Crystal record: InSb3Se3Te3 (R3m)

InSb3Se3Te3 was built from BiSb3Se3Te3 (R3m; itself made from BiSb3Te6 by substitution) by replacing Bi by In.

Method
We optimised the atoms and lattice with plane-wave PBE+D3(BJ) in VASP, keeping the symmetry. We then ran the hybrid PBE0 (VASP) and r2SCAN+rVV10 (VASP) on the result.

Computing times, on virtual CPUs of a shared server
Method | k-points | One run
PBE+D3(BJ) (VASP) | 9×9×2 | 4.1 min on 2 CPUs
r2SCAN+rVV10 (VASP) | 9×9×2 | 15 min on 4 CPUs
PBE0 (VASP) | 5×5×1 | 6.4 min on 6 CPUs
One run is the wall time to compute the 10-atom cell from scratch, at fixed geometry with those k-points, plus any analysis of its bands, orbitals and charges, which differs between methods.

The PBE0 k-mesh misses a band edge, which was reached by a step of 0.54 eV along the PBE+D3(BJ) bands. Spin-orbit coupling is left out of the properties listed below, though the crystal holds Te.

Structure
The crystal is trigonal, R3m (No. 160, hexagonal axes), with a = 4.161 Å, c = 57.086 Å. Its sites are Se 3a (0, 0, 0.6081), 3a (0, 0, 0.1055), 3a (0, 0, 0.9989); Sb 3a (0, 0, 0.6970), 3a (0, 0, 0.3010), 3a (0, 0, 0.7983); Te 3a (0, 0, 0.8952), 3a (0, 0, 0.3946), 3a (0, 0, 0.4999); In 3a (0, 0, 0.2014). In has 6 Te at 2.86 to 3.12 Å.

Properties
Property | Method and value
Band gap (eV) | PBE+D3(BJ) gives 0.12, PBE0 gives 0.92, r2SCAN+rVV10 gives 0.21
Formation energy (eV/atom) | PBE+D3(BJ) gives −0.222
Volume per atom (Å³) | PBE+D3(BJ) gives 28.53